Relaxed structures: Li2TaNbO6

In Li2TaNbO6, one Nb atom in 4 was replaced by Zr, Sn or W. All runs used one cell of 40 atoms, in which the atoms and the lattice relaxed.

Zr substituting for Nb in Li2TaNbO6 (R3), 1 in 4, spin-polarized, relaxed in PBEsol (VASP):
{"group": "R3", "cell": {"a": 10.459, "c": 14.176}, "sites": [["Li", "3a", 0, 0, 0.3616], ["Li", "3a", 0, 0, 0.6438], ["Li", "9b", 0.16, 0.826, 0.977], ["Li", "9b", 0.1681, 0.3385, 0.6919], ["Nb", "9b", 0.1639, 0.3337, 0.1866], ["O", "9b", 0.0042, 0.8213, 0.5756], ["O", "9b", 0.009, 0.3199, 0.5771], ["O", "9b", 0.0167, 0.8576, 0.244], ["O", "9b", 0.0224, 0.174, 0.0882], ["O", "9b", 0.0249, 0.6775, 0.0874], ["O", "9b", 0.1527, 0.477, 0.089], ["O", "9b", 0.1625, 0.0172, 0.7536], ["O", "9b", 0.1716, 0.6941, 0.5791], ["Ta", "3a", 0, 0, 0.1483], ["Ta", "9b", 0.1638, 0.83, 0.4806], ["Zr", "3a", 0, 0, 0.8558]]}

Sn substituting for Nb in Li2TaNbO6 (R3), 1 in 4, spin-polarized, relaxed in PBEsol (VASP):
{"group": "R3", "cell": {"a": 10.445, "c": 14.171}, "sites": [["Li", "3a", 0, 0, 0.3597], ["Li", "3a", 0, 0, 0.6431], ["Li", "9b", 0.0041, 0.5051, 0.6426], ["Li", "9b", 0.1669, 0.832, 0.6935], ["Nb", "9b", 0.0001, 0.5001, 0.8535], ["O", "9b", 0.0072, 0.8198, 0.5768], ["O", "9b", 0.0075, 0.3173, 0.5775], ["O", "9b", 0.0154, 0.8571, 0.2435], ["O", "9b", 0.0233, 0.175, 0.0879], ["O", "9b", 0.0244, 0.6756, 0.088], ["O", "9b", 0.1538, 0.4772, 0.0883], ["O", "9b", 0.1626, 0.0124, 0.7551], ["O", "9b", 0.1693, 0.6883, 0.5791], ["Sn", "3a", 0, 0, 0.8511], ["Ta", "3a", 0, 0, 0.1465], ["Ta", "9b", 0.002, 0.5005, 0.1474]]}

W substituting for Nb in Li2TaNbO6 (R3), 1 in 4, spin-polarized, relaxed in PBEsol (VASP):
{"group": "R3", "cell": {"a": 10.393, "c": 14.159}, "sites": [["Li", "3a", 0, 0, 0.3595], ["Li", "3a", 0, 0, 0.6431], ["Li", "9b", 0.0008, 0.4997, 0.6446], ["Li", "9b", 0.1673, 0.8306, 0.6929], ["Nb", "9b", 0.0003, 0.5009, 0.8537], ["O", "9b", 0.0067, 0.3178, 0.5779], ["O", "9b", 0.0098, 0.8188, 0.5778], ["O", "9b", 0.0128, 0.8554, 0.2428], ["O", "9b", 0.0227, 0.6739, 0.0874], ["O", "9b", 0.0244, 0.1767, 0.0873], ["O", "9b", 0.1539, 0.4784, 0.0887], ["O", "9b", 0.157, 0.008, 0.757], ["O", "9b", 0.1735, 0.1505, 0.9104], ["Ta", "3a", 0, 0, 0.145], ["Ta", "9b", 0.1661, 0.3334, 0.4804], ["W", "3a", 0, 0, 0.8494]]}
